Crystal record: CsGeBiI6 (P-31c)

CsGeBiI6 was derived from CsGeBiBr6 (P312) by replacing Br by I, then rearranging the Ge and Bi atoms into a pattern of space group P-31c.

The geometry is from HSE06 (our DFT code, 420 eV cutoff) under symmetry constraints. Single-point runs followed with the hybrid RS-DDH+SOC (our DFT code). Values from r2SCAN (our DFT code) and the machine-learned potential MACE-MPA-0 follow a separate relaxation.

Computing times, on virtual CPUs of a shared AMD EPYC server
Method | k-points | One run
HSE06 (our DFT code) | 3×3×1 | 47 s on 4 CPUs
HSE06 (VASP) | 2×2×1 | not given
r2SCAN (our DFT code) | 3×3×1 | 44 s on 2 CPUs
TASK (VASP) | 3×3×1 | not given
RS-DDH+SOC (our DFT code) | 2×2×1 | 2.9 min on 12 CPUs
MACE-MPA-0 | n/a | under 1 s on 1 CPU
One run is the wall time to compute the 18-atom cell from scratch, at fixed geometry with those k-points, plus any analysis of its bands, orbitals and charges, which differs between methods. One run of RS-DDH+SOC (our DFT code) leaves out the run for its permittivity. Semilocal runs correct the energies, forces and stresses of HSE06 (VASP) for a coarse k-mesh, and a single run's time leaves them out.

The formation energy's elemental references include the I2 molecule. RS-DDH is a range-separated dielectric-dependent hybrid on PBE, with a quarter of exact exchange within the Thomas-Fermi range and a share 1/ε∞ beyond it. By the cell's electronic permittivity in r2SCAN, 1/ε∞ is 23.8%.

data_CsGeBiI6
_symmetry_space_group_name_H-M 'P-31c'
_symmetry_Int_Tables_number 163
_cell_length_a 7.844
_cell_length_b 7.844
_cell_length_c 17.54
_cell_angle_alpha 90
_cell_angle_beta 90
_cell_angle_gamma 120
loop_
_atom_site_label
_atom_site_fract_x
_atom_site_fract_y
_atom_site_fract_z
Ge1 0.6667 0.3333 0.25
Bi1 0.3333 0.6667 0.25
I1 0.3733 0.0067 0.3511
Cs1 0 0 0

Cs has 6 I at 3.90 Å; Ge has 6 I at 3.02 Å; Bi has 6 I at 3.09 Å.

Band gap (eV): HSE06 gives 3.10, r2SCAN gives 2.71, RS-DDH+SOC gives 2.81
Formation energy (eV/atom): HSE06 gives −0.804, r2SCAN gives −0.885, MACE-MPA-0 gives −0.848
Volume per atom (Å³): HSE06 gives 51.92, r2SCAN gives 51.54, MACE-MPA-0 gives 53.28
Bulk modulus (GPa): MACE-MPA-0 gives 9
Harmonic-mean electron mass (m_e): r2SCAN gives 0.638
Shear modulus (GPa): MACE-MPA-0 gives 3

In HSE06 the gap is indirect; the valence edge is mainly I p and Ge s; the conduction edge is mainly Bi p and I p.

At 0 K, PBEsol in our DFT code finds a vibration that is very soft or unstable.